Relaxed structures: Ti3Mo13

In Ti3Mo13, every Ti atom was replaced by Al, Cu or Nb. Each began in the structure of Ti3Mo13, and the atoms and the lattice relaxed within its symmetry.

Ti3Mo13 (Amm2), relaxed in PBEsol:
{"group": "Amm2", "cell": {"a": 6.255, "b": 8.827, "c": 8.862}, "sites": [["Mo", "2a", 0, 0, 0.4952], ["Mo", "2b", 0.5, 0, 0.4932], ["Mo", "2b", 0.5, 0, 0.997], ["Mo", "4c", 0.251, 0, 0.2481], ["Mo", "4d", 0, 0.2487, 0.2457], ["Mo", "4e", 0.5, 0.2493, 0.2456], ["Mo", "8f", 0.2504, 0.2498, 0.497], ["Ti", "2a", 0, 0, 0], ["Ti", "4c", 0.2523, 0, 0.7448]]}

Ti3Mo13 (Amm2), relaxed in HSE06:
{"group": "Amm2", "cell": {"a": 6.272, "b": 8.845, "c": 8.882}, "sites": [["Mo", "2a", 0, 0, 0.4946], ["Mo", "2b", 0.5, 0, 0.4919], ["Mo", "2b", 0.5, 0, 0.9976], ["Mo", "4c", 0.2517, 0, 0.2489], ["Mo", "4d", 0, 0.2479, 0.2456], ["Mo", "4e", 0.5, 0.2483, 0.2453], ["Mo", "8f", 0.2507, 0.2496, 0.4973], ["Ti", "2a", 0, 0, 0.001], ["Ti", "4c", 0.2526, 0, 0.7442]]}

Al3Mo13 (Amm2), relaxed in PBEsol:
{"group": "Amm2", "cell": {"a": 6.277, "b": 8.813, "c": 8.789}, "sites": [["Al", "2a", 0, 0, 0.9989], ["Al", "4c", 0.249, 0, 0.7439], ["Mo", "2a", 0, 0, 0.4958], ["Mo", "2b", 0.5, 0, 0.4915], ["Mo", "2b", 0.5, 0, 0.9997], ["Mo", "4c", 0.2524, 0, 0.2478], ["Mo", "4d", 0, 0.2437, 0.2448], ["Mo", "4e", 0.5, 0.2491, 0.2459], ["Mo", "8f", 0.2518, 0.2479, 0.4978]]}

Al3Mo13 (Amm2), relaxed in HSE06:
{"group": "Amm2", "cell": {"a": 6.296, "b": 8.82, "c": 8.801}, "sites": [["Al", "2a", 0, 0, 0.9996], ["Al", "4c", 0.2483, 0, 0.7427], ["Mo", "2a", 0, 0, 0.4949], ["Mo", "2b", 0.5, 0, 0.0002], ["Mo", "2b", 0.5, 0, 0.4901], ["Mo", "4c", 0.253, 0, 0.248], ["Mo", "4d", 0, 0.2434, 0.2453], ["Mo", "4e", 0.5, 0.2496, 0.2453], ["Mo", "8f", 0.2521, 0.2476, 0.4987]]}

Cu3Mo13 (Amm2), relaxed in PBEsol:
{"group": "Amm2", "cell": {"a": 6.27, "b": 8.721, "c": 8.63}, "sites": [["Cu", "2a", 0, 0, 0.9811], ["Cu", "4c", 0.2466, 0, 0.7505], ["Mo", "2a", 0, 0, 0.4958], ["Mo", "2b", 0.5, 0, 0.4963], ["Mo", "2b", 0.5, 0, 0.9986], ["Mo", "4c", 0.2479, 0, 0.2464], ["Mo", "4d", 0, 0.2472, 0.247], ["Mo", "4e", 0.5, 0.2477, 0.7466], ["Mo", "8f", 0.2512, 0.2492, 0.4973]]}

Cu3Mo13 (Amm2), relaxed in HSE06:
{"group": "Amm2", "cell": {"a": 6.278, "b": 8.768, "c": 8.657}, "sites": [["Cu", "2a", 0, 0, 0.9833], ["Cu", "4c", 0.2455, 0, 0.7497], ["Mo", "2a", 0, 0, 0.4956], ["Mo", "2b", 0.5, 0, 0.4944], ["Mo", "2b", 0.5, 0, 0.9988], ["Mo", "4c", 0.2488, 0, 0.2472], ["Mo", "4d", 0, 0.2447, 0.2468], ["Mo", "4e", 0.5, 0.248, 0.7452], ["Mo", "8f", 0.252, 0.2482, 0.498]]}

Nb3Mo13 (Amm2), relaxed in r2SCAN:
{"group": "Amm2", "cell": {"a": 6.349, "b": 8.979, "c": 8.989}, "sites": [["Mo", "2a", 0, 0, 0.4936], ["Mo", "2b", 0.5, 0, 0.4935], ["Mo", "2b", 0.5, 0, 0.9986], ["Mo", "4c", 0.2513, 0, 0.2479], ["Mo", "4d", 0, 0.2479, 0.2465], ["Mo", "4e", 0.5, 0.2474, 0.2462], ["Mo", "8f", 0.2512, 0.249, 0.4964], ["Nb", "2a", 0, 0, 0.9998], ["Nb", "4c", 0.2514, 0, 0.7448]]}

Nb3Mo13 (Amm2), relaxed in PBEsol:
{"group": "Amm2", "cell": {"a": 6.305, "b": 8.918, "c": 8.926}, "sites": [["Mo", "2a", 0, 0, 0.4939], ["Mo", "2b", 0.5, 0, 0.4937], ["Mo", "2b", 0.5, 0, 0.9985], ["Mo", "4c", 0.2512, 0, 0.2478], ["Mo", "4d", 0, 0.248, 0.2465], ["Mo", "4e", 0.5, 0.2477, 0.2463], ["Mo", "8f", 0.2511, 0.2491, 0.4964], ["Nb", "2a", 0, 0, 0.9994], ["Nb", "4c", 0.2512, 0, 0.745]]}

Nb3Mo13 (Amm2), relaxed in HSE06:
{"group": "Amm2", "cell": {"a": 6.316, "b": 8.931, "c": 8.949}, "sites": [["Mo", "2a", 0, 0, 0.4933], ["Mo", "2b", 0.5, 0, 0.4932], ["Mo", "2b", 0.5, 0, 0.9988], ["Mo", "4c", 0.2514, 0, 0.2481], ["Mo", "4d", 0, 0.2477, 0.2465], ["Mo", "4e", 0.5, 0.2472, 0.2462], ["Mo", "8f", 0.2513, 0.2489, 0.4964], ["Nb", "2a", 0, 0, 0.0001], ["Nb", "4c", 0.2514, 0, 0.7447]]}

Cu3Mo13 (Amm2), held on the lattice of Ti3Mo13, relaxed in r2SCAN:
{"group": "Amm2", "cell": {"a": 6.301, "b": 8.889, "c": 8.925}, "sites": [["Cu", "2a", 0, 0, 0.9817], ["Cu", "4c", 0.2473, 0, 0.7493], ["Mo", "2a", 0, 0, 0.4956], ["Mo", "2b", 0.5, 0, 0.4948], ["Mo", "2b", 0.5, 0, 0.999], ["Mo", "4c", 0.2485, 0, 0.2468], ["Mo", "4d", 0, 0.2455, 0.2477], ["Mo", "4e", 0.5, 0.2491, 0.7464], ["Mo", "8f", 0.2515, 0.248, 0.4976]]}

Cu3Mo13 (Amm2), held on the lattice of Ti3Mo13, relaxed in PBEsol:
{"group": "Amm2", "cell": {"a": 6.255, "b": 8.827, "c": 8.862}, "sites": [["Cu", "2a", 0, 0, 0.9809], ["Cu", "4c", 0.248, 0, 0.7496], ["Mo", "2a", 0, 0, 0.4955], ["Mo", "2b", 0.5, 0, 0.4952], ["Mo", "2b", 0.5, 0, 0.9991], ["Mo", "4c", 0.2482, 0, 0.2465], ["Mo", "4d", 0, 0.2461, 0.2476], ["Mo", "4e", 0.5, 0.2492, 0.7467], ["Mo", "8f", 0.2513, 0.2482, 0.4975]]}

Cu3Mo13 (Amm2), held on the lattice of Ti3Mo13, relaxed in HSE06:
{"group": "Amm2", "cell": {"a": 6.273, "b": 8.844, "c": 8.88}, "sites": [["Cu", "2a", 0, 0, 0.9838], ["Cu", "4c", 0.2467, 0, 0.7488], ["Mo", "2a", 0, 0, 0.4952], ["Mo", "2b", 0.5, 0, 0.4934], ["Mo", "2b", 0.5, 0, 0.9994], ["Mo", "4c", 0.249, 0, 0.2474], ["Mo", "4d", 0, 0.2436, 0.2475], ["Mo", "4e", 0.5, 0.2496, 0.7454], ["Mo", "8f", 0.2521, 0.2473, 0.498]]}
